Relaxed structures: CaTl

In CaTl, every Ca atom was replaced by Sr or La. Each began in the structure of CaTl, and the atoms and the lattice relaxed within its symmetry.

CaTl (Pm-3m), relaxed in LDA (Quantum ESPRESSO):
{"group": "Pm-3m", "cell": {"a": 3.752}, "sites": [["Ca", "1a", 0, 0, 0], ["Tl", "1b", 0.5, 0.5, 0.5]]}

CaTl (Pm-3m), relaxed in vdW-DF (SIESTA):
{"group": "Pm-3m", "cell": {"a": 3.972}, "sites": [["Ca", "1a", 0, 0, 0], ["Tl", "1b", 0.5, 0.5, 0.5]]}

SrTl (Pm-3m), relaxed in vdW-DF (SIESTA):
{"group": "Pm-3m", "cell": {"a": 4.18}, "sites": [["Sr", "1a", 0, 0, 0], ["Tl", "1b", 0.5, 0.5, 0.5]]}

LaTl (Pm-3m), relaxed in PBEsol (VASP):
{"group": "Pm-3m", "cell": {"a": 3.919}, "sites": [["La", "1a", 0, 0, 0], ["Tl", "1b", 0.5, 0.5, 0.5]]}

LaTl (Pm-3m), relaxed in LDA (Quantum ESPRESSO):
{"group": "Pm-3m", "cell": {"a": 3.875}, "sites": [["La", "1a", 0, 0, 0], ["Tl", "1b", 0.5, 0.5, 0.5]]}

LaTl (Pm-3m), relaxed in vdW-DF (SIESTA):
{"group": "Pm-3m", "cell": {"a": 4.068}, "sites": [["La", "1a", 0, 0, 0], ["Tl", "1b", 0.5, 0.5, 0.5]]}

LaTl (Pm-3m), held on the lattice of CaTl, relaxed in PBEsol (VASP):
{"group": "Pm-3m", "cell": {"a": 3.823}, "sites": [["La", "1a", 0, 0, 0], ["Tl", "1b", 0.5, 0.5, 0.5]]}

LaTl (Pm-3m), held on the lattice of CaTl, relaxed in vdW-DF (SIESTA):
{"group": "Pm-3m", "cell": {"a": 3.972}, "sites": [["La", "1a", 0, 0, 0], ["Tl", "1b", 0.5, 0.5, 0.5]]}
